Relaxed structures: CsLaS2

In CsLaS2, one S atom in 14 was replaced by P or As. All runs used one cell of 28 atoms, in which the atoms and the lattice relaxed.

P substituting for S in CsLaS2 (R-3m), 1 in 14, spin-polarized, relaxed in r2SCAN (VASP):
{"group": "R3", "cell": {"a": 11.52, "c": 24.192}, "sites": [["Cs", "3a", 0, 0, 0.9996], ["Cs", "9b", 0.0498, 0.2439, 0.6666], ["Cs", "9b", 0.1425, 0.7135, 0.0002], ["La", "3a", 0, 0, 0.5004], ["La", "9b", 0.0456, 0.2373, 0.1667], ["La", "9b", 0.1384, 0.7156, 0.5001], ["P", "3a", 0, 0, 0.7697], ["S", "3a", 0, 0, 0.2293], ["S", "9b", 0.0459, 0.2358, 0.4378], ["S", "9b", 0.0477, 0.2354, 0.8948], ["S", "9b", 0.1428, 0.7113, 0.7711], ["S", "9b", 0.1456, 0.7174, 0.2297]]}

P substituting for S in CsLaS2 (R-3m), 1 in 14, spin-polarized, relaxed in PBEsol (GPAW):
{"group": "R3", "cell": {"a": 11.384, "c": 23.727}, "sites": [["Cs", "3a", 0, 0, 0.9996], ["Cs", "9b", 0.0495, 0.2429, 0.6667], ["Cs", "9b", 0.1425, 0.7135, 0.0002], ["La", "3a", 0, 0, 0.5003], ["La", "9b", 0.0457, 0.2373, 0.1666], ["La", "9b", 0.1387, 0.7155, 0.5002], ["P", "3a", 0, 0, 0.7698], ["S", "3a", 0, 0, 0.2295], ["S", "9b", 0.046, 0.2361, 0.4373], ["S", "9b", 0.0474, 0.2354, 0.8953], ["S", "9b", 0.1428, 0.7116, 0.7706], ["S", "9b", 0.1457, 0.7175, 0.23]]}

As substituting for S in CsLaS2 (R-3m), 1 in 14, spin-polarized, relaxed in r2SCAN (VASP):
{"group": "R3", "cell": {"a": 11.54, "c": 24.218}, "sites": [["As", "3a", 0, 0, 0.7669], ["Cs", "3a", 0, 0, 0.9996], ["Cs", "9b", 0.0508, 0.2482, 0.666], ["Cs", "9b", 0.1418, 0.7124, 0.0005], ["La", "3a", 0, 0, 0.5008], ["La", "9b", 0.0447, 0.2368, 0.1668], ["La", "9b", 0.1367, 0.7163, 0.5005], ["S", "3a", 0, 0, 0.2294], ["S", "9b", 0.0452, 0.2349, 0.4382], ["S", "9b", 0.0483, 0.2348, 0.8944], ["S", "9b", 0.1427, 0.7103, 0.7714], ["S", "9b", 0.1463, 0.7184, 0.2299]]}

As substituting for S in CsLaS2 (R-3m), 1 in 14, spin-polarized, relaxed in PBEsol (GPAW):
{"group": "R3", "cell": {"a": 11.389, "c": 23.811}, "sites": [["As", "3a", 0, 0, 0.7659], ["Cs", "3a", 0, 0, 0.9997], ["Cs", "9b", 0.0498, 0.2478, 0.6657], ["Cs", "9b", 0.1415, 0.7122, 0.0006], ["La", "3a", 0, 0, 0.5007], ["La", "9b", 0.0453, 0.2369, 0.1667], ["La", "9b", 0.138, 0.7159, 0.5008], ["S", "3a", 0, 0, 0.2298], ["S", "9b", 0.0458, 0.2357, 0.4379], ["S", "9b", 0.0479, 0.2358, 0.8951], ["S", "9b", 0.1427, 0.7114, 0.7709], ["S", "9b", 0.1452, 0.7173, 0.2302]]}
